Computed properties of BaCaAl8 (Cmmm)

BaCaAl8 was modelled from BaSrAl8 (Cmmm; itself made from SrAl4 by substitution) by replacing Sr by Ca.

Method
We optimised the atoms and lattice with plane-wave PBE in VASP, keeping the symmetry. For comparison we relaxed it with the machine-learned potential MACE-MPA-0.

Computing times, on virtual CPUs of a shared server
Method | k-points | One run
PBE (VASP) | 6×6×5 | not given
r2SCAN (GPAW) | 6×6×5 | 3.9 min on 4 CPUs
HSE06 (VASP) | 3×3×3 | not given
MACE-MPA-0 | n/a | under 1 s on 1 CPU
One run is the wall time to compute the 10-atom cell from scratch, at fixed geometry with those k-points, plus any analysis of its bands, orbitals and charges, which differs between methods.

The density of states is a broadened average over interpolated bands, and can be 20% or more from the value at the Fermi level itself.

Properties
Formation energy (eV/atom): PBE gives −0.209, MACE-MPA-0 gives −0.208
Volume per atom (Å³): PBE gives 22.54, MACE-MPA-0 gives 22.42
Bulk modulus (GPa): MACE-MPA-0 gives 54
Density of states at E_F (states/eV per atom): PBE gives 0.26
Highest phonon at Γ (cm⁻¹): MACE-MPA-0 gives 332

It has no band gap in PBE, and the states at the Fermi level are mainly Al p and Al s.

Stability
At 0 K, local-orbital PBEsol in the program SIESTA finds no imaginary vibration at the zone centre.

Structure
{"space_group": "Cmmm (No. 65)", "abc_angstrom": [6.304, 11.301, 6.329], "angles": [90, 90, 90], "sites": [["Al", "8m", 0.25, 0.25, 0.2525], ["Al", "4i", 0, 0.3836, 0], ["Al", "4j", 0, 0.1163, 0.5], ["Ca", "2c", 0, 0.5, 0.5], ["Ba", "2a", 0, 0, 0]]}